Zn2Zr4NiPdIn2 (Amm2)

This crystal was built from LiZr2NiIn (Cmmm; itself made from Sc2Ni2In by substitution) by replacing Li by Zn, then replacing 50% of the Ni by Pd in an ordered pattern.

Method
The geometry is from PBE (VASP, 450 eV cutoff) under symmetry constraints. Single-point runs followed with SCAN (VASP). Values from the machine-learned potential SevenNet-l3i5 follow a separate relaxation.

Computing times, on virtual CPUs of a shared server
Method | k-points | One run
PBE (VASP) | 4×4×9 | 5 min on 1 CPU
SCAN (VASP) | 4×4×9 | 9.5 min on 4 CPUs
SevenNet-l3i5 | n/a | under 1 s on 1 CPU
One run is the wall time to compute the 10-atom cell from scratch, at fixed geometry with those k-points, plus any analysis of its bands, orbitals and charges, which differs between methods.

A machine-learned potential finds that this structure, once disturbed, distorts and gains at least 11 meV per atom. The density of states is a broadened average over interpolated bands, and can be 20% or more from the value at the Fermi level itself. The properties listed below are for a state with no moment on Ni.

Properties
Property | PBE | SevenNet-l3i5 | SCAN
Formation energy (eV/atom) | −0.435 | −0.422 | n/a
Volume per atom (Å³) | 19.02 | 19.15 | n/a
Bulk modulus (GPa) | n/a | 97 | n/a
Density of states within 0.4 eV of E_F (states/eV per atom) | 0.65 | n/a | 0.58

It has no band gap in PBE.

Stability
At 0 K, SevenNet-l3i5 finds it unstable, with imaginary vibration in a supercell of 20 atoms (down to 51i cm⁻¹).

Structure
Orthorhombic, Amm2 (No. 38), with a = 3.469 Å, b = 10.456 Å, c = 10.491 Å
Zn 4d (0, 0.1198, 0.0045)
Pd 2a (0, 0, 0.6219)
Ni 2a (0, 0, 0.3751)
Zr 4e (1/2, 0.1667, 0.4911), 2b (1/2, 0, 0.8228), 2b (1/2, 0, 0.1917)
In 4d (0, 0.2498, 0.2486)